Relaxed structures: CsLiWO4

In CsLiWO4, every Cs atom was replaced by K or Rb. Each began in the structure of CsLiWO4, and the atoms and the lattice relaxed within its symmetry.

CsLiWO4 (I-4), relaxed in HSE06 (VASP):
{"group": "I-4", "cell": {"a": 5.946, "c": 8.316}, "sites": [["Cs", "2a", 0, 0, 0], ["Li", "2d", 0, 0.5, 0.75], ["O", "8g", 0.0617, 0.2364, 0.6232], ["W", "2b", 0, 0, 0.5]]}

CsLiWO4 (I-4), relaxed in PBEsol (VASP):
{"group": "I-4", "cell": {"a": 5.91, "c": 8.154}, "sites": [["Cs", "2a", 0, 0, 0], ["Li", "2d", 0, 0.5, 0.75], ["O", "8g", 0.0766, 0.2353, 0.6265], ["W", "2b", 0, 0, 0.5]]}

CsLiWO4 (I-4), relaxed in r2SCAN (VASP):
{"group": "I-4", "cell": {"a": 5.931, "c": 8.225}, "sites": [["Cs", "2a", 0, 0, 0], ["Li", "2d", 0, 0.5, 0.75], ["O", "8g", 0.0672, 0.2368, 0.6254], ["W", "2b", 0, 0, 0.5]]}

CsLiWO4 (I-4), relaxed in vdW-DF3-opt2 (Quantum ESPRESSO):
{"group": "I-4", "cell": {"a": 5.905, "c": 8.125}, "sites": [["Cs", "2a", 0, 0, 0], ["Li", "2d", 0, 0.5, 0.75], ["O", "8g", 0.0814, 0.2346, 0.6275], ["W", "2b", 0, 0, 0.5]]}

CsLiWO4 (I-4), relaxed in LDA (SIESTA):
{"group": "I-4", "cell": {"a": 5.775, "c": 7.663}, "sites": [["Cs", "2a", 0, 0, 0], ["Li", "2d", 0, 0.5, 0.75], ["O", "8g", 0.099, 0.2302, 0.6348], ["W", "2b", 0, 0, 0.5]]}

KLiWO4 (I-4), relaxed in PBEsol (VASP):
{"group": "I-4", "cell": {"a": 5.639, "c": 7.518}, "sites": [["K", "2a", 0, 0, 0], ["Li", "2d", 0, 0.5, 0.75], ["O", "8g", 0.1324, 0.2244, 0.6362], ["W", "2b", 0, 0, 0.5]]}

KLiWO4 (I-4), relaxed in r2SCAN (VASP):
{"group": "I-4", "cell": {"a": 5.645, "c": 7.466}, "sites": [["K", "2a", 0, 0, 0], ["Li", "2d", 0, 0.5, 0.75], ["O", "8g", 0.1324, 0.2236, 0.6373], ["W", "2b", 0, 0, 0.5]]}

KLiWO4 (I-4), relaxed in vdW-DF3-opt2 (Quantum ESPRESSO):
{"group": "I-4", "cell": {"a": 5.624, "c": 7.39}, "sites": [["K", "2a", 0, 0, 0], ["Li", "2d", 0, 0.5, 0.75], ["O", "8g", 0.1391, 0.2219, 0.6394], ["W", "2b", 0, 0, 0.5]]}

KLiWO4 (I-4), relaxed in LDA (SIESTA) (doubtful: it relaxed to a cell whose proportions differ from the given one's by over 8%):
{"group": "I-4", "cell": {"a": 5.503, "c": 6.954}, "sites": [["K", "2a", 0, 0, 0], ["Li", "2d", 0, 0.5, 0.75], ["O", "8g", 0.1498, 0.2174, 0.648], ["W", "2b", 0, 0, 0.5]]}

RbLiWO4 (I-4), relaxed in PBEsol (VASP):
{"group": "I-4", "cell": {"a": 5.772, "c": 7.81}, "sites": [["Li", "2d", 0, 0.5, 0.75], ["O", "8g", 0.1095, 0.2291, 0.6317], ["Rb", "2a", 0, 0, 0], ["W", "2b", 0, 0, 0.5]]}

RbLiWO4 (I-4), relaxed in vdW-DF3-opt2 (Quantum ESPRESSO):
{"group": "I-4", "cell": {"a": 5.763, "c": 7.732}, "sites": [["Li", "2d", 0, 0.5, 0.75], ["O", "8g", 0.115, 0.2275, 0.6338], ["Rb", "2a", 0, 0, 0], ["W", "2b", 0, 0, 0.5]]}

RbLiWO4 (I-4), relaxed in LDA (SIESTA):
{"group": "I-4", "cell": {"a": 5.64, "c": 7.279}, "sites": [["Li", "2d", 0, 0.5, 0.75], ["O", "8g", 0.1279, 0.223, 0.6417], ["Rb", "2a", 0, 0, 0], ["W", "2b", 0, 0, 0.5]]}

RbLiWO4 (I-4), held on the lattice of CsLiWO4, relaxed in HSE06 (VASP):
{"group": "I-4", "cell": {"a": 5.947, "c": 8.317}, "sites": [["Li", "2d", 0, 0.5, 0.75], ["O", "8g", 0.0758, 0.2335, 0.6228], ["Rb", "2a", 0, 0, 0], ["W", "2b", 0, 0, 0.5]]}

RbLiWO4 (I-4), held on the lattice of CsLiWO4, relaxed in PBEsol (VASP):
{"group": "I-4", "cell": {"a": 5.909, "c": 8.154}, "sites": [["Li", "2d", 0, 0.5, 0.75], ["O", "8g", 0.0885, 0.2325, 0.626], ["Rb", "2a", 0, 0, 0], ["W", "2b", 0, 0, 0.5]]}

RbLiWO4 (I-4), held on the lattice of CsLiWO4, relaxed in r2SCAN (VASP):
{"group": "I-4", "cell": {"a": 5.93, "c": 8.227}, "sites": [["Li", "2d", 0, 0.5, 0.75], ["O", "8g", 0.0811, 0.2338, 0.6249], ["Rb", "2a", 0, 0, 0], ["W", "2b", 0, 0, 0.5]]}

RbLiWO4 (I-4), held on the lattice of CsLiWO4, relaxed in vdW-DF3-opt2 (Quantum ESPRESSO):
{"group": "I-4", "cell": {"a": 5.906, "c": 8.127}, "sites": [["Li", "2d", 0, 0.5, 0.75], ["O", "8g", 0.0933, 0.2317, 0.627], ["Rb", "2a", 0, 0, 0], ["W", "2b", 0, 0, 0.5]]}

RbLiWO4 (I-4), held on the lattice of CsLiWO4, relaxed in LDA (SIESTA):
{"group": "I-4", "cell": {"a": 5.774, "c": 7.662}, "sites": [["Li", "2d", 0, 0.5, 0.75], ["O", "8g", 0.1087, 0.2276, 0.6341], ["Rb", "2a", 0, 0, 0], ["W", "2b", 0, 0, 0.5]]}
